Relaxed structures: MgCd

The outermost plane of Cd on both faces of a (110) film of MgCd was replaced by Ca, Sc or Pb. The film has 12 atoms in its cell. They relaxed, at the in-plane lattice that an earlier step gave it.

A (110) film of MgCd, about 8 Å thick, relaxed in PBE (VASP):
12
Lattice="6.0222 0 0 0 5.2117 0 0 0 19.8701" pbc="T T F"
Cd 2.837 1.273 6.903
Mg 5.834 1.273 6.997
Cd 1.232 3.881 7.276
Mg 4.223 3.878 7.314
Mg 1.419 1.303 9.752
Cd 4.421 1.302 9.758
Cd 2.824 3.91 10.112
Mg 5.825 3.909 10.118
Mg 3.021 1.333 12.556
Cd 6.012 1.331 12.594
Mg 1.41 3.939 12.873
Cd 4.407 3.939 12.967

A (110) film of MgCd, about 8 Å thick, with Ca for the outermost Cd, relaxed in PBE (VASP):
12
Lattice="6.0222 0 0 0 5.2117 0 0 0 19.0621" pbc="T T F"
Ca 2.772 1.301 5.688
Mg 5.808 1.301 6.574
Cd 1.301 3.907 7.105
Mg 4.284 3.907 7.269
Mg 1.425 1.303 9.049
Cd 4.377 1.303 9.073
Cd 2.868 3.909 9.989
Mg 5.819 3.909 10.013
Mg 2.96 1.305 11.793
Cd 5.943 1.304 11.957
Mg 1.436 3.911 12.488
Ca 4.472 3.91 13.375

A (110) film of MgCd, about 8 Å thick, with Ca for the outermost Cd, relaxed in LDA (SIESTA):
12
Lattice="6.0222 0 0 0 5.2117 0 0 0 19.0621" pbc="T T F"
Ca 2.779 1.297 6.027
Mg 5.827 1.296 6.687
Cd 1.331 3.903 7.262
Mg 4.332 3.902 7.303
Mg 1.407 1.302 9.121
Cd 4.358 1.302 9.127
Cd 2.887 3.91 9.935
Mg 5.837 3.909 9.941
Mg 2.912 1.309 11.759
Cd 5.913 1.309 11.8
Mg 1.417 3.916 12.375
Ca 4.465 3.915 13.035

A (110) film of MgCd, about 8 Å thick, with Sc for the outermost Cd, relaxed in PBE (VASP):
12
Lattice="6.0222 0 0 0 5.2117 0 0 0 19.0621" pbc="T T F"
Sc 2.873 1.306 6.35
Mg 5.892 1.306 6.406
Cd 1.443 3.912 7.068
Mg 4.44 3.912 7.129
Cd 4.36 1.304 9.047
Mg 1.363 1.303 9.07
Cd 2.884 3.908 10.015
Mg 5.882 3.909 9.992
Mg 2.804 1.3 11.933
Cd 5.801 1.3 11.994
Mg 1.352 3.906 12.656
Sc 4.372 3.906 12.712

A (110) film of MgCd, about 8 Å thick, with Pb for the outermost Cd, relaxed in PBE (VASP):
12
Lattice="6.0222 0 0 0 5.2117 0 0 0 19.0621" pbc="T T F"
Pb 2.745 1.303 5.941
Mg 5.747 1.303 6.302
Cd 1.066 3.909 7.061
Mg 4.108 3.909 7.253
Mg 1.474 1.303 8.979
Cd 4.439 1.303 9.068
Cd 2.806 3.909 9.994
Mg 5.771 3.909 10.083
Mg 3.136 1.303 11.809
Cd 0.156 1.303 12.001
Mg 1.497 3.909 12.76
Pb 4.5 3.909 13.121

A (110) film of MgCd, about 8 Å thick, with Pb for the outermost Cd, relaxed in LDA (SIESTA):
12
Lattice="6.0222 0 0 0 5.2117 0 0 0 19.0621" pbc="T T F"
Pb 2.731 1.302 6.151
Mg 5.771 1.302 6.464
Cd 1.09 3.908 7.283
Mg 4.133 3.908 7.305
Mg 1.481 1.303 9.053
Cd 4.422 1.303 9.12
Cd 2.822 3.909 9.942
Mg 5.763 3.909 10.009
Cd 0.132 1.304 11.779
Mg 3.112 1.304 11.757
Mg 1.473 3.91 12.599
Pb 4.513 3.91 12.911
